Orthorhombic Li4Ca4SbPAs2 from first principles

This crystal was built from Li2Ba2PAs (Pmm2; itself made from LiBaAs by substitution) by replacing Ba by Ca, then replacing 50% of the P by Sb in an ordered pattern.

We optimised the atoms and lattice with plane-wave PBE in GPAW, keeping the symmetry. For comparison we relaxed it with the machine-learned potential PET-OMAD-S.

Computing times, on virtual CPUs of a shared server
Method | k-points | One run
PBE (GPAW) | 6×6×6 | 12 min on 8 CPUs
PET-OMAD-S | n/a | under 1 s on 1 CPU
One run is the wall time to compute the 12-atom cell from scratch, at fixed geometry with those k-points, plus any analysis of its bands, orbitals and charges, which differs between methods.

A machine-learned potential finds that this structure, once disturbed, distorts and gains at least 62 meV per atom. The formation energy's elemental references include orthorhombic P.

data_Li4Ca4SbPAs2
_symmetry_space_group_name_H-M 'Fmm2'
_symmetry_Int_Tables_number 42
_cell_length_a 8.291
_cell_length_b 8.669
_cell_length_c 15.05
_cell_angle_alpha 90
_cell_angle_beta 90
_cell_angle_gamma 90
loop_
_atom_site_label
_atom_site_fract_x
_atom_site_fract_y
_atom_site_fract_z
Li1 0 0.2676 0.0822
Li2 0 0 0.8296
Li3 0 0 0.3398
Sb1 0 0 0.1655
P1 0 0 0.6689
As1 0 0.2514 0.4167
Ca1 0.25 0.25 0.2515
Ca2 0.2515 0 0.4976

Property | Method and value
Formation energy (eV/atom) | PBE gives −0.861, PET-OMAD-S gives −0.891
Volume per atom (Å³) | PBE gives 22.53, PET-OMAD-S gives 21.42
Bulk modulus (GPa) | PET-OMAD-S gives 41

At 0 K, PET-OMAD-S finds no imaginary vibration in a supercell of 48 atoms.